NbWMo2Ge8 (Pmmm)

The starting structure is that of WMoSi4 (P4/mmm), with half of the W replaced by Nb and Si replaced by Ge in one ordered arrangement.

Method
PBEsol: plane-wave DFT (GPAW), gave the structure
MACE-MPA-0: machine-learned potential, relaxed for itself

Computing times, on virtual CPUs of a shared server
Method | k-points | One run
PBEsol (GPAW) | 10×5×4 | 2.2 min on 6 CPUs
r2SCAN (VASP) | 10×5×4 | not given
MACE-MPA-0 | n/a | under 1 s on 1 CPU
One run is the wall time to compute the 12-atom cell from scratch, at fixed geometry with those k-points, plus any analysis of its bands, orbitals and charges, which differs between methods.

The density of states is a broadened average over interpolated bands, and can be 20% or more from the value at the Fermi level itself. The k-mesh alone can make changes of about 3% in the density of states, so its trend here is hardly resolved.

Structure
The crystal is orthorhombic (Pmmm). Its primitive cell in JSON:
{"lattice_angstrom": [[3.3112, 0.0, 0.0], [0.0, 0.0, -6.6348], [0.0, 8.2592, 0.0]], "species": ["Ge", "Ge", "Ge", "Ge", "Ge", "Ge", "Ge", "Ge", "Nb", "Mo", "Mo", "W"], "fractional": [[0.5, 0.5, 0.1604], [0.0, 0.2472, 0.6644], [0.0, 0.2472, 0.3356], [0.5, 0.5, 0.8396], [0.5, 0.0, 0.1617], [0.0, 0.7528, 0.6644], [0.0, 0.7528, 0.3356], [0.5, 0.0, 0.8383], [0.5, 0.5, 0.5], [0.0, 0.2481, 0.0], [0.0, 0.7519, 0.0], [0.5, 0.0, 0.5]]}

Stability
At 0 K, local-orbital PBE in the program CP2K finds no imaginary vibration at the zone centre.

Properties
Property | PBEsol | MACE-MPA-0
Formation energy (eV/atom) | −0.243 | −0.138
Volume per atom (Å³) | 15.12 | 15.81
Bulk modulus (GPa) | n/a | 148
Density of states within 0.4 eV of E_F (states/eV per atom) | 0.29 | n/a
Highest phonon at Γ (cm⁻¹) | n/a | 250

It has no band gap in PBEsol.